Relaxed structures: MgZn2O3

In MgZn2O3, one Zn atom in 12 (site 4 of 4) was replaced by Al, Ag or In. All runs used one cell of 36 atoms, in which the atoms and the lattice relaxed.

Al substituting for Zn (site 4 of 4) in MgZn2O3 (P3m1), 1 in 12, relaxed in PBEsol (VASP):
{"group": "P31m", "cell": {"a": 5.65, "c": 15.445}, "sites": [["Al", "1a", 0, 0, 0.8325], ["Mg", "3c", 0, 0.6657, 0.997], ["Mg", "3c", 0, 0.6689, 0.6632], ["O", "1a", 0, 0, 0.2964], ["O", "1a", 0, 0, 0.6297], ["O", "1a", 0, 0, 0.9488], ["O", "2b", "1/3", "2/3", 0.2944], ["O", "2b", "1/3", "2/3", 0.6335], ["O", "2b", "1/3", "2/3", 0.9585], ["O", "3c", 0, 0.6652, 0.4643], ["O", "3c", 0, 0.6692, 0.1237], ["O", "3c", 0, 0.6967, 0.7955], ["Zn", "1a", 0, 0, 0.1688], ["Zn", "1a", 0, 0, 0.4996], ["Zn", "2b", "1/3", "2/3", 0.1663], ["Zn", "2b", "1/3", "2/3", 0.5018], ["Zn", "2b", "1/3", "2/3", 0.8313], ["Zn", "3c", 0, 0.6652, 0.3344]]}

Ag substituting for Zn (site 4 of 4) in MgZn2O3 (P3m1), 1 in 12, spin-polarized, relaxed in PBEsol (VASP):
{"group": "P31m", "cell": {"a": 5.657, "c": 15.63}, "sites": [["Ag", "1a", 0, 0, 0.8311], ["Mg", "3c", 0, 0.6634, 0.6617], ["Mg", "3c", 0, 0.6647, 0.0013], ["O", "1a", 0, 0, 0.2923], ["O", "1a", 0, 0, 0.6279], ["O", "1a", 0, 0, 0.9764], ["O", "2b", "1/3", "2/3", 0.296], ["O", "2b", "1/3", "2/3", 0.624], ["O", "2b", "1/3", "2/3", 0.9622], ["O", "3c", 0, 0.6305, 0.7883], ["O", "3c", 0, 0.6623, 0.1289], ["O", "3c", 0, 0.6686, 0.46], ["Zn", "1a", 0, 0, 0.1638], ["Zn", "1a", 0, 0, 0.5007], ["Zn", "2b", "1/3", "2/3", 0.169], ["Zn", "2b", "1/3", "2/3", 0.4979], ["Zn", "2b", "1/3", "2/3", 0.8362], ["Zn", "3c", 0, 0.6692, 0.3328]]}

In substituting for Zn (site 4 of 4) in MgZn2O3 (P3m1), 1 in 12, relaxed in PBEsol (VASP):
{"group": "P31m", "cell": {"a": 5.683, "c": 15.631}, "sites": [["In", "1a", 0, 0, 0.8294], ["Mg", "3c", 0, 0.6611, 0.6585], ["Mg", "3c", 0, 0.6624, 0.0028], ["O", "1a", 0, 0, 0.2952], ["O", "1a", 0, 0, 0.6304], ["O", "1a", 0, 0, 0.9654], ["O", "2b", "1/3", "2/3", 0.2965], ["O", "2b", "1/3", "2/3", 0.6244], ["O", "2b", "1/3", "2/3", 0.9624], ["O", "3c", 0, 0.6478, 0.7881], ["O", "3c", 0, 0.6658, 0.1286], ["O", "3c", 0, 0.6689, 0.4618], ["Zn", "1a", 0, 0, 0.1686], ["Zn", "1a", 0, 0, 0.5004], ["Zn", "2b", "1/3", "2/3", 0.1699], ["Zn", "2b", "1/3", "2/3", 0.4969], ["Zn", "2b", "1/3", "2/3", 0.8356], ["Zn", "3c", 0, 0.6679, 0.3339]]}
